MgCd2ZnTe2Se2 (P1)

MgCd2ZnTe2Se2 was modelled from MgCd2ZnTe4 (I-4; itself made from MgCdTe2 by substitution) by replacing 50% of the Te by Se in an ordered pattern.

We optimised the atoms and lattice with plane-wave PBEsol in our DFT code. We then ran the hybrid PBE0@PBE (GPAW) on the result. For comparison we relaxed it with the machine-learned potential MACE-MPA-0.

Computing times, on virtual CPUs of a shared Intel Xeon (Granite Rapids) server
Method | k-points | One run
PBEsol (our DFT code) | 6×6×6 | 5.7 min on 2 CPUs
PBE0@PBE (GPAW) | 3×3×3 | not given
MACE-MPA-0 | n/a | under 1 s on 1 CPU
One run is the wall time to compute the 8-atom cell from scratch, at fixed geometry with those k-points, plus any analysis of its bands, orbitals and charges, which differs between methods.

Spin-orbit coupling is left out of the properties listed below, though the crystal holds Te.

data_MgCd2ZnTe2Se2
_symmetry_space_group_name_H-M 'P1'
_symmetry_Int_Tables_number 1
_cell_length_a 6.146
_cell_length_b 6.151
_cell_length_c 7.5
_cell_angle_alpha 65.81
_cell_angle_beta 66.27
_cell_angle_gamma 90
loop_
_atom_site_label
_atom_site_fract_x
_atom_site_fract_y
_atom_site_fract_z
Mg1 0.0306 0.0032 0.0003
Zn1 0.247 0.7276 0.5003
Cd1 0.7472 0.2701 0.4996
Cd2 0.4788 0.5032 0.9999
Se1 0.1283 0.6341 0.2597
Te1 0.611 0.1034 0.256
Te2 0.8938 0.869 0.7437
Se2 0.3632 0.3895 0.7404

At 0 K, PBEsol finds no imaginary vibration at the zone centre. Its PBEsol energy of mixing from MgCd2ZnTe4 and MgCd2ZnSe4 in the I-4 structure is +8 meV/atom.

Property | Method and value
Band gap (eV) | PBEsol gives 1.04, PBE0@PBE gives 2.61
Formation energy (eV/atom) | PBEsol gives −0.612, MACE-MPA-0 gives −0.689
Volume per atom (Å³) | PBEsol gives 29.01, MACE-MPA-0 gives 30.78
Bulk modulus (GPa) | PBEsol gives 47, MACE-MPA-0 gives 40
Harmonic-mean electron mass (m_e) | PBEsol gives 0.095
Harmonic-mean hole mass (m_e) | PBEsol gives 0.22

In PBEsol the gap is direct; the valence edge is mainly Te p and Se p.